Orthorhombic La2OSe2 from first principles

The starting structure is a calculated one from the Alexandria database (agm003390486).

How was it computed?
HSE06: hybrid DFT (our DFT code), gave the structure
r2SCAN: meta-GGA DFT (our DFT code), relaxed for itself
HISS+SOC: hybrid DFT (our DFT code), at the HSE06 geometry
SevenNet-l3i5: machine-learned potential, relaxed for itself

Computing times, on virtual CPUs of a shared Intel Xeon server
Method | k-points | One run
HSE06 (our DFT code) | 7×4×7 | 2.3 min on 8 CPUs
HSE06 (VASP) | 4×2×4 | not given
r2SCAN (our DFT code) | 7×4×7 | 2.6 min on 2 CPUs
r2SCAN+rVV10 (our DFT code) | 7×4×7 | 2 min on 2 CPUs
HISS+SOC (our DFT code) | 4×2×4 | 7.3 min on 6 CPUs
SevenNet-l3i5 | n/a | under 1 s on 1 CPU
One run is the wall time to compute the 10-atom cell from scratch, at fixed geometry with those k-points, plus any analysis of its bands, orbitals and charges, which differs between methods. Semilocal runs correct the energies, forces and stresses of HSE06 (VASP) and HISS+SOC (our DFT code) for a coarse k-mesh, and a single run's time leaves them out.

HISS is a doubly range-separated hybrid on PBE, with exact exchange only at middle range.

Where are the atoms?
{"space_group": "Cmc21 (No. 36)", "abc_angstrom": [4.143, 16.622, 7.454], "angles": [90, 90, 90], "sites": [["O", "4a", 0, 0.1101, 0.2958], ["Se", "4a", 0, 0.2938, 0.4943], ["Se", "4a", 0, 0.4645, 0.1892], ["La", "4a", 0, 0.0681, 0.0003], ["La", "4a", 0, 0.6591, 0.3869]]}

What does the calculation predict?
Property | Method and value
Band gap (eV) | HSE06 gives 2.85, r2SCAN gives 2.42, HISS+SOC gives 3.08
Formation energy (eV/atom) | HSE06 gives −2.744, r2SCAN gives −2.837, SevenNet-l3i5 gives −2.552
Volume per atom (Å³) | HSE06 gives 25.66, r2SCAN gives 25.73, SevenNet-l3i5 gives 25.35
Bulk modulus (GPa) | SevenNet-l3i5 gives 63
Harmonic-mean electron mass (m_e) | r2SCAN gives 0.650, HISS+SOC gives 0.564
Harmonic-mean hole mass (m_e) | HISS+SOC gives 0.80
Shear modulus (GPa) | SevenNet-l3i5 gives 24

In HSE06 the gap is indirect; the conduction edge is mainly La d.

What is known of its stability?
At 0 K, PBEsol in our DFT code finds no imaginary vibration at the zone centre.